Relaxed structures: Fe3Si

Films of Fe3Si with (110) faces were cut to different thicknesses. Each has the bulk's composition, and bare surfaces. The in-plane lattice was held at the bulk's, and all atoms relaxed.

The (110) surface of Fe3Si (Fm-3m), 4.0 Å film, spin-polarized, relaxed in PBE:
8
Lattice="3.961 0 0 0 5.6016 0 0 0 14.9805" pbc="T T F"
Fe 1.98 0 6.324
Si 1.98 2.801 6.389
Fe 0 1.472 6.63
Fe 0 4.13 6.63
Fe 1.98 1.329 8.35
Fe 1.98 4.273 8.35
Si 0 0 8.591
Fe 0 2.801 8.656

The (110) surface of Fe3Si (Fm-3m), 5.9 Å film, spin-polarized, relaxed in PBE:
12
Lattice="3.961 0 0 0 5.6016 0 0 0 16.961" pbc="T T F"
Fe 1.98 0 6.491
Fe 0 1.442 6.503
Si 1.98 2.801 6.481
Fe 0 4.159 6.503
Si 0 0 8.48
Fe 1.98 1.391 8.48
Fe 0 2.801 8.48
Fe 1.98 4.211 8.48
Fe 1.98 0 10.47
Fe 0 1.442 10.458
Si 1.98 2.801 10.48
Fe 0 4.159 10.458

The (110) surface of Fe3Si (Fm-3m), 7.9 Å film, spin-polarized, relaxed in PBE:
16
Lattice="3.961 0 0 0 5.6016 0 0 0 18.9414" pbc="T T F"
Fe 1.98 0 6.449
Fe 0 1.443 6.521
Si 1.98 2.801 6.455
Fe 0 4.159 6.521
Fe 1.98 1.387 8.441
Fe 1.98 4.214 8.441
Si 0 0 8.498
Fe 0 2.801 8.507
Fe 1.98 0 10.434
Si 1.98 2.801 10.443
Fe 0 1.414 10.501
Fe 0 4.188 10.501
Fe 1.98 1.358 12.421
Fe 1.98 4.244 12.421
Si 0 0 12.486
Fe 0 2.801 12.492

The (110) surface of Fe3Si (Fm-3m), 9.9 Å film, spin-polarized, relaxed in PBE:
20
Lattice="3.961 0 0 0 5.6016 0 0 0 20.9219" pbc="T T F"
Fe 1.98 0 6.464
Fe 0 1.443 6.509
Si 1.98 2.801 6.481
Fe 0 4.159 6.509
Si 0 0 8.484
Fe 1.98 1.389 8.457
Fe 0 2.801 8.489
Fe 1.98 4.212 8.457
Fe 1.98 0 10.461
Fe 0 1.401 10.461
Si 1.98 2.801 10.461
Fe 0 4.201 10.461
Si 0 0 12.438
Fe 0 2.801 12.432
Fe 1.98 1.389 12.465
Fe 1.98 4.212 12.465
Fe 0 1.443 14.413
Si 1.98 2.801 14.441
Fe 0 4.159 14.413
Fe 1.98 0 14.458
